Relaxed structures: CdS

Shear strain was applied to CdS between [11-20] and [1-100]. The strain is the decrease of the right angle between them, in hundredths of a radian. Only the atoms relaxed in the strained cells.

CdS (P63mc), +1.2% shear strain between [11-20] and [1-100], relaxed in PBE (VASP):
{"group": "P2_1", "cell": {"a": 4.174, "b": 27.387, "c": 4.196, "beta": 119.48}, "sites": [["Cd", "2a", 0.0001, 0.5, 0.0001], ["Cd", "2a", 0.3332, 0.6251, 0.6634], ["Cd", "2a", 0.3332, 0.875, 0.6647], ["Cd", "2a", 0.3334, 0.2499, 0.6709], ["S", "2a", 0.0001, 0.4062, 0.9989], ["S", "2a", 0.3333, 0.7812, 0.6654], ["S", "2a", 0.3334, 0.1561, 0.6732], ["S", "2a", 0.3334, 0.5312, 0.6637]]}

CdS (P63mc), +2.4% shear strain between [11-20] and [1-100], relaxed in PBE (VASP):
{"group": "P2_1", "cell": {"a": 4.152, "b": 27.387, "c": 4.196, "beta": 118.97}, "sites": [["Cd", "2a", 0, 0.5, 0.9974], ["Cd", "2a", 0.3326, 0.875, 0.6618], ["Cd", "2a", 0.333, 0.6251, 0.6549], ["Cd", "2a", 0.3337, 0.2499, 0.6792], ["S", "2a", 0.0008, 0.4062, 0.9988], ["S", "2a", 0.3328, 0.7812, 0.6601], ["S", "2a", 0.3334, 0.1561, 0.6845], ["S", "2a", 0.3336, 0.5312, 0.658]]}

CdS (P63mc), +3.6% shear strain between [11-20] and [1-100], relaxed in PBE (VASP):
{"group": "P2_1", "cell": {"a": 4.131, "b": 27.387, "c": 4.197, "beta": 118.44}, "sites": [["Cd", "2a", 0.0004, 0.5, 0.9939], ["Cd", "2a", 0.3329, 0.875, 0.6582], ["Cd", "2a", 0.3331, 0.2499, 0.6892], ["Cd", "2a", 0.3341, 0.625, 0.645], ["S", "2a", 0.0008, 0.4062, 0.9993], ["S", "2a", 0.3321, 0.1561, 0.6973], ["S", "2a", 0.3333, 0.7812, 0.6531], ["S", "2a", 0.3341, 0.5312, 0.6514]]}
